TiNbIr2SiGe (P3m1)

TiNbIr2SiGe was derived from TiIrGe (P-6m2) by replacing 50% of the Ge by Si in an ordered pattern, then making a 1 + 1 superlattice of Ti and Nb (0001) planes.

The geometry is from r2SCAN (our DFT code, 500 eV cutoff) under symmetry constraints. Single-point runs followed with the hybrid HSE06 (our DFT code) and RPA@r2SCAN (VASP). Values from PBEsol (our DFT code) follow a separate relaxation.

Computing times, on virtual CPUs of a shared Intel Xeon server
Method | k-points | One run
r2SCAN (our DFT code) | 10×10×6 | 2 min on 1 CPU
r2SCAN (GPAW) | 10×10×6 | not given
PBEsol (our DFT code) | 10×10×6 | 73 s on 1 CPU
r2SCAN+SOC (our DFT code) | 10×10×6 | 3.9 min on 1 CPU
MS-PBEl (VASP) | 10×10×6 | not given
HSE06 (our DFT code) | 10×10×6 | 2.1 min on 6 CPUs
N12-SX (VASP) | 10×10×6 | not given
RPA@r2SCAN (VASP) | n/a | not given
PBEsol+DMFT (w2dynamics) | 12×12×8 | not given
One run is the wall time to compute the 6-atom cell from scratch, at fixed geometry with those k-points, plus any analysis of its bands, orbitals and charges, which differs between methods. N12-SX (VASP) takes its exact exchange from every second k-point along each axis. The RPA's time for a cell covers about twenty starts of its program, on the primitive cell and several k-meshes, which count as one run. DMFT's k-points and times are for primitive cells, which can have fewer atoms, and one run covers its bands and all the iterations of its loop.

The RPA's numerical error is about 5 meV per atom in a crystal with a clear gap and 15 in one without, or at times three times that, so it doesn't resolve smaller differences. HSE06 tends to make a metal's bands too wide and its moments too large, so a GGA is often nearer to measurement. The density of states is a broadened average over interpolated bands, and can be 20% or more from the value at the Fermi level itself.

The crystal is trigonal (P3m1). Its primitive cell in POSCAR format:
TiNbIr2SiGe
1.0
4.239 0 0
-2.1195 3.6711 0
0 0 5.74
Nb Ti Si Ge Ir
1 1 1 1 2
Direct
0 0 0.0017
0 0 0.4999
0.6667 0.3333 0.2714
0.6667 0.3333 0.7246
0.3333 0.6667 0.2496
0.3333 0.6667 0.7528

Property | Method and value
Formation energy (eV/atom) | r2SCAN gives −0.765, PBEsol gives −0.768, RPA@r2SCAN gives −0.734
Volume per atom (Å³) | r2SCAN gives 14.89, PBEsol gives 14.66
Bulk modulus (GPa) | PBEsol gives 235
Density of states within 0.4 eV of E_F (states/eV per atom) | r2SCAN gives 0.43, HSE06 gives 0.32, PBEsol gives 0.48
Shear modulus (GPa) | PBEsol gives 101
Debye temperature from elasticity (K) | PBEsol gives 398

It has no band gap in r2SCAN, and the states at the Fermi level are mainly Nb d, Ti d and Ir d. It has none in HSE06 or N12-SX either. Dynamical mean-field theory (PBEsol+DMFT in w2dynamics; U = 3 eV and J = 0.48 eV on Nb d; U = 3.7 eV and J = 0.57 eV on Ti d) describes the paramagnet at 600 K. Such results depend on U and J. The paramagnet is a Fermi liquid. It has a mass enhancement of 1.1 and no large unscreened d moment.

At 0 K, PBEsol finds no imaginary vibration at the zone centre.